Computed properties of TiGeTe (P4/nmm)

TiGeTe was built from HfGeTe (P4/nmm) by replacing Hf by Ti.

How was it computed?
Structure relaxed by PBEsol in our DFT code. Relaxed separately: the machine-learned potential MACE-MPA-0 and MS-PBEl (VASP).

Computing times, on virtual CPUs of a shared AMD EPYC server
Method | k-points | One run
PBEsol (our DFT code) | 10×10×4 | 30 s on 1 CPU
MS-PBEl (VASP) | 10×10×4 | not given
HSE06 (our DFT code) | 10×10×4 | 46 s on 6 CPUs
MACE-MPA-0 | n/a | under 1 s on 1 CPU
PBEsol+DMFT (w2dynamics) | 12×12×6 | not given
One run is the wall time to compute the 6-atom cell from scratch, at fixed geometry with those k-points, plus any analysis of its bands, orbitals and charges, which differs between methods. DMFT's k-points and times are for primitive cells, which can have fewer atoms, and one run covers its bands and all the iterations of its loop.

MS-PBEl is a meta-GGA “made simple”, meant for molecules on metals.

Where are the atoms?
Tetragonal, P4/nmm (No. 129, origin choice 1), with a = 3.731 Å, c = 8.090 Å
Ge 2a (0, 0, 0)
Te 2c (0, 1/2, 0.377)
Ti 2c (1/2, 0, 0.248)

What does the calculation predict?
Property | PBEsol | MACE-MPA-0 | MS-PBEl
Formation energy (eV/atom) | −0.648 | −0.582 | −0.619
Volume per atom (Å³) | 18.77 | 19.39 | 19.26
Bulk modulus (GPa) | 101 | 84 | n/a
Shear modulus (GPa) | 71 | 72 | n/a
Debye temperature from elasticity (K) | 385 | 388 | n/a
Highest TO phonon at Γ (cm⁻¹) | 279 | 260 | n/a

It has no band gap in PBEsol. It has none in HSE06 either. GAM in the program VASP has no result, as it relaxes the parent to another structure. r2SCAN in our DFT code has no result, as it relaxes the parent to another structure. Dynamical mean-field theory (PBEsol+DMFT in w2dynamics; U = 3.7 eV and J = 0.57 eV on Ti d; a static U of 2 eV on Te p) describes the paramagnet at 600 K. Such results depend on U and J, and some true Mott insulators stay metals. The paramagnet is a Fermi liquid. It has a mass enhancement of 1.1 and no large unscreened d moment.

What is known of its stability?
At 0 K, PBEsol finds no imaginary vibration at the zone centre.